PbMg4S3Se2 (C2/m)

PbMg4S3Se2 was modelled from PbCd4S3Se2 (C2/m; itself made from CdS by substitution) by replacing Cd by Mg.

Method
r2SCAN: meta-GGA DFT, gave the structure
HSE06: hybrid DFT, at the r2SCAN geometry
PBEsol: plane-wave DFT, relaxed for itself
PET-OMat-S: machine-learned potential, relaxed for itself

Computing times, on virtual CPUs of a shared Intel Xeon server
Method | k-points | One run
r2SCAN | 9×9×9 | 3.9 min on 2 CPUs
PBEsol | 9×9×9 | 2 min on 2 CPUs
HISS+SOC | 5×5×5 | 2.6 min on 16 CPUs
HSE06 | 9×9×9 | 87 s on 16 CPUs
PET-OMat-S | n/a | under 1 s on 1 CPU
One run is the wall time to compute the 10-atom cell from scratch, at fixed geometry with those k-points, plus any analysis of its bands, orbitals and charges, which differs between methods.

Spin-orbit coupling is left out of the properties listed below, though the crystal holds Pb. The formation energy's elemental references include the S8 molecule.

Structure
The crystal is monoclinic (C2/m). Its primitive cell in POSCAR format:
PbMg4S3Se2
1.0
0 -3.8328 0
-6.4371 1.9164 -0.0024
-1.7585 1.9164 -8.4033
S Se Mg Pb
3 2 4 1
Direct
0.3917 0.1622 0.6213
0 0 0
0.6083 0.8378 0.3787
0.2095 0.6017 0.8173
0.7905 0.3983 0.1827
0.1922 0.0978 0.2867
0.8078 0.9022 0.7133
0.5878 0.2781 0.8975
0.4122 0.7219 0.1025
0 0.5 0.5

Pb has 4 S at 2.93 and 2 Se at 2.93 Å.

Properties
Property | r2SCAN | HSE06 | PBEsol | PET-OMat-S
Band gap (eV) | 2.31 | 2.56 | 1.77 | n/a
Formation energy (eV/atom) | −1.356 | n/a | −1.182 | −1.137
Volume per atom (Å³) | 20.73 | n/a | 20.29 | 21.07
Bulk modulus (GPa) | n/a | n/a | n/a | 52
Harmonic-mean electron mass (m_e) | 0.514 | n/a | n/a | n/a
Harmonic-mean hole mass (m_e) | 0.46 | 0.43 | 0.43 | n/a

In r2SCAN the gap is indirect; the valence edge is mainly Se p and S p; the conduction edge is mainly Pb p and S p.

Stability
At 0 K, PET-OMat-S finds no imaginary vibration in a supercell of 40 atoms.